Computed properties of MnFeB8 (C2/m)

MnFeB8 was built from CrFeB8 (C2/m; itself made from MnB4 by substitution) by replacing Cr by Mo, then replacing Mo by Mn.

How was it computed?
PBE: plane-wave DFT (GPAW), gave the structure
PET-OMat-S: machine-learned potential, relaxed for itself

Computing times, on virtual CPUs of a shared server
Method | k-points | One run
PBE (GPAW) | 12×12×5 | 3.7 min on 8 CPUs
PET-OMat-S | n/a | under 1 s on 1 CPU
One run is the wall time to compute the 10-atom cell from scratch, at fixed geometry with those k-points, plus any analysis of its bands, orbitals and charges, which differs between methods.

A machine-learned potential finds that this structure, once disturbed, distorts and gains at least 20 meV per atom. The formation energy's elemental references include antiferromagnetic fcc Mn. The spins were started parallel, and another order may lie lower.

Where are the atoms?
The crystal is monoclinic (C2/m). Its primitive cell in JSON:
{"lattice_angstrom": [[-1.5058, -0.5257, 3.4735], [1.5058, -0.5257, 3.4735], [0.0, 7.0258, -0.0097]], "species": ["B", "B", "B", "B", "B", "B", "B", "B", "Mn", "Fe"], "fractional": [[0.0669, 0.0669, 0.727], [0.2744, 0.2744, 0.9342], [0.4337, 0.4337, 0.7745], [0.2268, 0.2268, 0.5673], [0.5663, 0.5663, 0.2255], [0.7732, 0.7732, 0.4327], [0.9331, 0.9331, 0.273], [0.7256, 0.7256, 0.0658], [0.5, 0.5, 0.5], [0.0, 0.0, 0.0]]}

What is known of its stability?
At 0 K, PET-OMat-S finds it unstable, with imaginary vibration in a supercell of 40 atoms (down to 195i cm⁻¹).

What does the calculation predict?
Method | Formation energy (eV/atom) | Spin moment per atom (μB) | Volume per atom (Å³) | Bulk modulus (GPa)
PBE | −0.204 | 0.05 | 7.35 | n/a
PET-OMat-S | −0.201 | n/a | 7.30 | 265

It has no band gap in PBE, and the states at the Fermi level are mainly Mn d and Fe d.